Relaxed structures: ZnAl2GeN4

In ZnAl2GeN4, every Ge atom was replaced by Si, Sn or Hf. Each began in the structure of ZnAl2GeN4, and the atoms and the lattice relaxed within its symmetry.

ZnAl2GeN4 (I-42m), relaxed in BEEF-vdW (VASP):
{"group": "I-42m", "cell": {"a": 4.513, "c": 8.821}, "sites": [["Al", "4d", 0, 0.5, 0.25], ["Ge", "2b", 0, 0, 0.5], ["N", "8i", 0.2327, 0.2327, 0.6317], ["Zn", "2a", 0, 0, 0]]}

ZnAl2GeN4 (I-42m), relaxed in r2SCAN+SOC (our DFT code):
{"group": "I-42m", "cell": {"a": 4.462, "c": 8.725}, "sites": [["Al", "4d", 0, 0.5, 0.25], ["Ge", "2b", 0, 0, 0.5], ["N", "8i", 0.2334, 0.2334, 0.6307], ["Zn", "2a", 0, 0, 0]]}

ZnAl2GeN4 (I-42m), relaxed in vdW-DF2 (SIESTA):
{"group": "I-42m", "cell": {"a": 4.597, "c": 8.965}, "sites": [["Al", "4d", 0, 0.5, 0.25], ["Ge", "2b", 0, 0, 0.5], ["N", "8i", 0.2347, 0.2347, 0.633], ["Zn", "2a", 0, 0, 0]]}

ZnAl2SiN4 (I-42m), relaxed in r2SCAN (our DFT code):
{"group": "I-42m", "cell": {"a": 4.408, "c": 8.498}, "sites": [["Al", "4d", 0, 0.5, 0.25], ["N", "8i", 0.2224, 0.2224, 0.6257], ["Si", "2b", 0, 0, 0.5], ["Zn", "2a", 0, 0, 0]]}

ZnAl2SiN4 (I-42m), relaxed in BEEF-vdW (VASP):
{"group": "I-42m", "cell": {"a": 4.454, "c": 8.56}, "sites": [["Al", "4d", 0, 0.5, 0.25], ["N", "8i", 0.2207, 0.2207, 0.6263], ["Si", "2b", 0, 0, 0.5], ["Zn", "2a", 0, 0, 0]]}

ZnAl2SiN4 (I-42m), relaxed in r2SCAN+SOC (our DFT code):
{"group": "I-42m", "cell": {"a": 4.408, "c": 8.498}, "sites": [["Al", "4d", 0, 0.5, 0.25], ["N", "8i", 0.2224, 0.2224, 0.6257], ["Si", "2b", 0, 0, 0.5], ["Zn", "2a", 0, 0, 0]]}

ZnAl2SnN4 (I-42m), relaxed in BEEF-vdW (VASP):
{"group": "I-42m", "cell": {"a": 4.596, "c": 9.285}, "sites": [["Al", "4d", 0, 0.5, 0.25], ["N", "8i", 0.2491, 0.2491, 0.1395], ["Sn", "2b", 0, 0, 0.5], ["Zn", "2a", 0, 0, 0]]}

ZnAl2SnN4 (I-42m), relaxed in r2SCAN+SOC (our DFT code):
{"group": "I-42m", "cell": {"a": 4.542, "c": 9.176}, "sites": [["Al", "4d", 0, 0.5, 0.25], ["N", "8i", 0.2485, 0.2485, 0.1384], ["Sn", "2b", 0, 0, 0.5], ["Zn", "2a", 0, 0, 0]]}

ZnAl2HfN4 (I-42m), relaxed in BEEF-vdW (VASP):
{"group": "I-42m", "cell": {"a": 4.544, "c": 9.44}, "sites": [["Al", "4d", 0, 0.5, 0.25], ["Hf", "2b", 0, 0, 0.5], ["N", "8i", 0.2472, 0.2472, 0.6378], ["Zn", "2a", 0, 0, 0]]}

ZnAl2HfN4 (I-42m), relaxed in r2SCAN+SOC (our DFT code):
{"group": "I-42m", "cell": {"a": 4.5, "c": 9.354}, "sites": [["Al", "4d", 0, 0.5, 0.25], ["Hf", "2b", 0, 0, 0.5], ["N", "8i", 0.2493, 0.2493, 0.6372], ["Zn", "2a", 0, 0, 0]]}

ZnAl2HfN4 (I-42m), relaxed in vdW-DF2 (SIESTA):
{"group": "I-42m", "cell": {"a": 4.619, "c": 9.575}, "sites": [["Al", "4d", 0, 0.5, 0.25], ["Hf", "2b", 0, 0, 0.5], ["N", "8i", 0.2461, 0.2461, 0.6377], ["Zn", "2a", 0, 0, 0]]}

ZnAl2SiN4 (I-42m), held on the lattice of ZnAl2GeN4, relaxed in r2SCAN (our DFT code):
{"group": "I-42m", "cell": {"a": 4.462, "c": 8.725}, "sites": [["Al", "4d", 0, 0.5, 0.25], ["N", "8i", 0.2213, 0.2213, 0.6256], ["Si", "2b", 0, 0, 0.5], ["Zn", "2a", 0, 0, 0]]}

ZnAl2SiN4 (I-42m), held on the lattice of ZnAl2GeN4, relaxed in BEEF-vdW (VASP):
{"group": "I-42m", "cell": {"a": 4.514, "c": 8.821}, "sites": [["Al", "4d", 0, 0.5, 0.25], ["N", "8i", 0.2195, 0.2195, 0.6262], ["Si", "2b", 0, 0, 0.5], ["Zn", "2a", 0, 0, 0]]}

ZnAl2SiN4 (I-42m), held on the lattice of ZnAl2GeN4, relaxed in r2SCAN+SOC (our DFT code):
{"group": "I-42m", "cell": {"a": 4.462, "c": 8.725}, "sites": [["Al", "4d", 0, 0.5, 0.25], ["N", "8i", 0.2213, 0.2213, 0.6256], ["Si", "2b", 0, 0, 0.5], ["Zn", "2a", 0, 0, 0]]}
